TlGaSeTe (P-6m2)

This crystal was derived from InGaSeTe (P-6m2; itself made from InSe by substitution) by replacing In by Tl.

Method
PBE+D3(BJ): plane-wave DFT (GPAW), gave the structure
PET-OMat-S+D3(BJ): machine-learned potential, relaxed for itself

Computing times, on virtual CPUs of a shared server
Method | k-points | One run
PBE+D3(BJ) (GPAW) | 10×10×2 | 2.7 min on 2 CPUs
r2SCAN+rVV10 (VASP) | 10×10×2 | not given
PET-OMat-S+D3(BJ) | n/a | under 1 s on 1 CPU
One run is the wall time to compute the 8-atom cell from scratch, at fixed geometry with those k-points, plus any analysis of its bands, orbitals and charges, which differs between methods.

Structure
The crystal is hexagonal (P-6m2). Its primitive cell in extended XYZ format, in Å:
8
Lattice="4.1216 0 0 -2.0608 3.5694 0 0 0 16.4099" pbc="T T T"
Ga 0 2.38 15.184
Ga 0 2.38 1.226
Se 0 2.38 10.966
Se 0 2.38 5.444
Tl 0 0 9.633
Tl 0 0 6.777
Te 2.061 1.19 13.926
Te 2.061 1.19 2.484

Properties
Method | Formation energy (eV/atom) | Volume per atom (Å³) | Highest TO phonon at Γ (cm⁻¹)
PBE+D3(BJ) | −0.237 | 30.18 | 280
PET-OMat-S+D3(BJ) | −0.237 | 30.34 | 271

It has no band gap in PBE+D3(BJ).

Stability
At 0 K, PBE+D3(BJ) finds no imaginary vibration at the zone centre, though PET-OMat-S+D3(BJ) finds a vibration that is very soft or unstable.